CaPd4Ga6 (P-6m2)

The starting structure is a calculated one from the Alexandria database (agm003663250).

We optimised the atoms and lattice with plane-wave r2SCAN in our DFT code, keeping the symmetry. For comparison we relaxed it with PBEsol (our DFT code), the machine-learned potential PET-OMat-S and the hybrid HSE06 (our DFT code).

Computing times, on virtual CPUs of a shared Intel Xeon server
Method | k-points | One run
r2SCAN (our DFT code) | 5×5×9 | 2.4 min on 1 CPU
r2SCAN (VASP) | 5×5×9 | not given
PBEsol (our DFT code) | 5×5×9 | 86 s on 1 CPU
MS1 (VASP) | 5×5×9 | not given
r2SCAN+D3(BJ)-ATM (our DFT code) | 5×5×9 | 67 s on 1 CPU
HSE03 (our DFT code) | 5×5×9 | 2.2 min on 8 CPUs
HSE06 (our DFT code) | 5×5×9 | 1.9 min on 8 CPUs
PET-OMat-S | n/a | under 1 s on 1 CPU
One run is the wall time to compute the 11-atom cell from scratch, at fixed geometry with those k-points, plus any analysis of its bands, orbitals and charges, which differs between methods.

HSE06 tends to make a metal's bands too wide and its moments too large, so a GGA is often nearer to measurement. The density of states is a broadened average over interpolated bands, and can be 20% or more from the value at the Fermi level itself. The k-mesh alone can make changes of about 3% in the density of states, so its trend here is hardly resolved.

Property | r2SCAN | PBEsol | PET-OMat-S | HSE06
Formation energy (eV/atom) | −0.604 | −0.620 | −0.596 | −0.706
Bulk modulus (GPa) | n/a | 112 | 94 | 104
Density of states within 0.4 eV of E_F (states/eV per atom) | 0.34 | 0.36 | n/a | 0.30
Shear modulus (GPa) | n/a | 24 | 17 | 25

At 0 K, PBEsol finds no imaginary vibration at the zone centre, though PET-OMat-S finds a vibration that is very soft or unstable.

The crystal is hexagonal (P-6m2). Its primitive cell in POSCAR format:
CaPd4Ga6
1.0
7.3675 0 0
-3.6837 6.3804 0
0 0 3.9796
Ca Ga Pd
1 6 4
Direct
0 0 0
0.5339 0.4661 0
0.9322 0.4661 0
0.5339 0.0678 0
0.1972 0.8028 0.5
0.6055 0.8028 0.5
0.1972 0.3945 0.5
0.3333 0.6667 0
0.7968 0.2032 0.5
0.4064 0.2032 0.5
0.7968 0.5936 0.5